Na2SbNO6 (R32)

Na2SbNO6 was built from Na2NbNO6 (R32; itself made from LiNO3 by substitution) by replacing Nb by V, then replacing V by Sb.

Method
We optimised the atoms and lattice with plane-wave PBEsol in VASP, keeping the symmetry. For comparison we relaxed it with the machine-learned potential PET-OMat-S+D3(BJ).

Computing times, on virtual CPUs of a shared server
Method | k-points | One run
PBEsol (VASP) | 6×6×6 | 3.3 min on 1 CPU
PET-OMat-S+D3(BJ) | n/a | under 1 s on 1 CPU
One run is the wall time to compute the 10-atom cell from scratch, at fixed geometry with those k-points, plus any analysis of its bands, orbitals and charges, which differs between methods.

Properties
Property | Method and value
Band gap (eV) | PBEsol gives 1.86
Formation energy (eV/atom) | PBEsol gives −1.028
Volume per atom (Å³) | PBEsol gives 14.43, PET-OMat-S+D3(BJ) gives 14.51
Bulk modulus (GPa) | PET-OMat-S+D3(BJ) gives 25

In PBEsol the gap is indirect; the valence edge is mainly O p.

Stability
At 0 K, PET-OMat-S+D3(BJ) finds no imaginary vibration in a supercell of 80 atoms.

Structure
The crystal is trigonal (R32). Its primitive cell in POSCAR format:
Na2SbNO6
1.0
2.748 1.5866 5.5171
-2.748 1.5866 5.5171
0 -3.1731 5.5171
N O Na Sb
1 6 2 1
Direct
0.5 0.5 0.5
0.3363 0.6637 0
0 0.3363 0.6637
0.6637 0 0.3363
0.2698 0.7302 0.5
0.5 0.2698 0.7302
0.7302 0.5 0.2698
0.7521 0.7521 0.7521
0.2479 0.2479 0.2479
0 0 0

Na has 6 O at 2.31 to 2.55 Å; Sb has 3 O at 1.85 Å; N has 3 O at 1.26 Å.